Sc5Al3 (P4/mmm)

The starting structure is a calculated one from the Alexandria database (agm003260851).

How was it computed?
Our DFT code relaxed the cell in r2SCAN, with our DFT code's soft PAW datasets, plane waves to 500 eV, Gaussian smearing of 0.1 eV. That geometry also served for the hybrid HSE06 (our DFT code). A copy was also relaxed with PBEsol (our DFT code) and the machine-learned potential PET-OMAD-S.

Computing times, on virtual CPUs of a shared AMD EPYC server
Method | k-points | One run
r2SCAN (our DFT code) | 12×12×2 | 47 s on 1 CPU
r2SCAN (VASP) | 12×12×2 | not given
PBEsol (our DFT code) | 12×12×2 | 26 s on 1 CPU
r2SCAN (our DFT code, second run) | 12×12×2 | 34 s on 1 CPU
v2-sregTM (VASP) | 12×12×2 | not given
HSE06 (our DFT code) | 11×11×2 | 1.7 min on 4 CPUs
PET-OMAD-S | n/a | under 1 s on 1 CPU
One run is the wall time to compute the 8-atom cell from scratch, at fixed geometry with those k-points, plus any analysis of its bands, orbitals and charges, which differs between methods.

HSE06 tends to make a metal's bands too wide and its moments too large, so a GGA is often nearer to measurement. The density of states is a broadened average over interpolated bands, and can be 20% or more from the value at the Fermi level itself.

Where are the atoms?
Tetragonal, P4/mmm (No. 123), with a = 3.126 Å, c = 16.978 Å
Al 1b (0, 0, 1/2), 2h (1/2, 1/2, 0.1175)
Sc 1a (0, 0, 0), 2g (0, 0, 0.2342), 2h (1/2, 1/2, 0.3825)

What does the calculation predict?
Property | r2SCAN | HSE06 | PBEsol | PET-OMAD-S
Formation energy (eV/atom) | −0.379 | n/a | −0.356 | −0.331
Volume per atom (Å³) | 20.74 | n/a | 20.16 | 20.23
Bulk modulus (GPa) | n/a | n/a | 74 | 63
Density of states at E_F (states/eV per atom) | 0.82 | 0.64 | 0.83 | n/a
Shear modulus (GPa) | n/a | n/a | 47 | 35
Debye temperature from elasticity (K) | n/a | n/a | 469 | 407
Highest phonon at Γ (cm⁻¹) | n/a | n/a | 289 | 287

It has no band gap in r2SCAN, and the states at the Fermi level are mainly Sc d. It has none in HSE06 either.

What is known of its stability?
At 0 K, PBEsol finds no imaginary vibration at the zone centre.